Computed properties of ScGaH4F2 (I4/mmm)

ScGaH4F2 was derived from LuAlF6 (R-3) by replacing 66.7% of the F by H in an ordered pattern, then replacing Al by Ga, then replacing Lu by Sc.

Method
VASP relaxed the cell in PBEsol, with PBE PAW potentials (H, F, Sc_sv, Ga_d), a 520 eV cutoff, Gaussian smearing of 0.02 eV, at least 30 steps in each loop of a response to a field. That geometry also served for the hybrid HSE06 (VASP). A copy was also relaxed with the machine-learned potential SevenNet-0 and r2SCAN (VASP).

Computing times, on virtual CPUs of a shared AMD EPYC server
Method | k-points | One run
PBEsol (VASP) | 6×6×6 | 92 s on 1 CPU
r2SCAN (VASP) | 6×6×6 | 1.7 min on 4 CPUs
B3PW91 (VASP) | 3×3×3 | 4.2 min on 2 CPUs
HSE06 (VASP) | 3×3×3 | 5.8 min on 2 CPUs
SevenNet-0 | n/a | under 1 s on 1 CPU
One run is the wall time to compute the 8-atom cell from scratch, at fixed geometry with those k-points, plus any analysis of its bands, orbitals and charges, which differs between methods. Semilocal runs correct the energies, forces and stresses of HSE06 (VASP) for a coarse k-mesh, and a single run's time leaves them out.

A machine-learned potential finds that this structure, once disturbed, distorts and gains at least 13 meV per atom. The HSE06 k-mesh is coarse, which can put its gap about 0.1 eV off.

Structure
{"space_group": "I4/mmm (No. 139)", "abc_angstrom": [5.148, 5.148, 8.015], "angles": [90, 90, 90], "sites": [["H", "8h", 0.2706, 0.2706, 0], ["F", "4e", 0, 0, 0.2428], ["Ga", "2b", 0, 0, 0.5], ["Sc", "2a", 0, 0, 0]]}

Sc has 2 F at 1.95 and 4 H at 1.97 Å; Ga has 2 F at 2.06 and 4 H at 1.67 Å.

Stability
At 0 K, PBEsol finds it unstable, with imaginary vibration at the zone centre (down to 232i cm⁻¹).

Properties
Band gap (eV): PBEsol gives 1.60, HSE06 gives 3.21, r2SCAN gives 2.19
Formation energy (eV/atom): PBEsol gives −1.090, SevenNet-0 gives −1.058
Volume per atom (Å³): PBEsol gives 13.28, SevenNet-0 gives 13.19, r2SCAN gives 13.20
Harmonic-mean electron mass (m_e): PBEsol gives 1.317, r2SCAN gives 1.258
Highest TO phonon at Γ (cm⁻¹): PBEsol gives 1953, SevenNet-0 gives 2084

In PBEsol the gap is indirect; the valence edge is mainly H s; the conduction edge is mainly Sc d.